Crystal record: RuCu4Al10 (R-3m)

The starting structure is that of Al2Cu (I4/mmm), with 1/5 of the Cu replaced by Ru in one ordered arrangement.

How was it computed?
Structure relaxed by PBEsol in the program VASP. Relaxed separately: the machine-learned potential MACE-MPA-0.

Computing times, on virtual CPUs of a shared server
Method | k-points | One run
PBEsol (VASP) | 9×9×9 | 4.3 min on 8 CPUs
MACE-MPA-0 | n/a | under 1 s on 1 CPU
One run is the wall time to compute the 15-atom cell from scratch, at fixed geometry with those k-points, plus any analysis of its bands, orbitals and charges, which differs between methods.

The density of states is a broadened average over interpolated bands, and can be 20% or more from the value at the Fermi level itself. The k-mesh alone can make changes of about 3% in the density of states, so its trend here is hardly resolved.

Where are the atoms?
The crystal is trigonal (R-3m). Its primitive cell in POSCAR format:
RuCu4Al10
1.0
3.5138 -2.0287 -0.0117
3.5138 2.0287 -0.0117
-2.287 0 16.733
Al Cu Ru
10 4 1
Direct
0.5492 0.5492 0.6475
0.2494 0.2494 0.7483
0.9497 0.9497 0.849
0.6494 0.6494 0.9481
0.3506 0.3506 0.0519
0.0503 0.0503 0.151
0.7506 0.7506 0.2517
0.4508 0.4508 0.3525
0.1503 0.1503 0.4509
0.8497 0.8497 0.5491
0.5986 0.5986 0.7957
0.4014 0.4014 0.2043
0.8002 0.8002 0.4005
0.1998 0.1998 0.5995
0 0 0

What is known of its stability?
At 0 K, MACE-MPA-0 finds no imaginary vibration in a supercell of 60 atoms.

What does the calculation predict?
Property | Method and value
Formation energy (eV/atom) | PBEsol gives −0.200, MACE-MPA-0 gives −0.220
Bulk modulus (GPa) | MACE-MPA-0 gives 100
Density of states within 0.4 eV of E_F (states/eV per atom) | PBEsol gives 0.34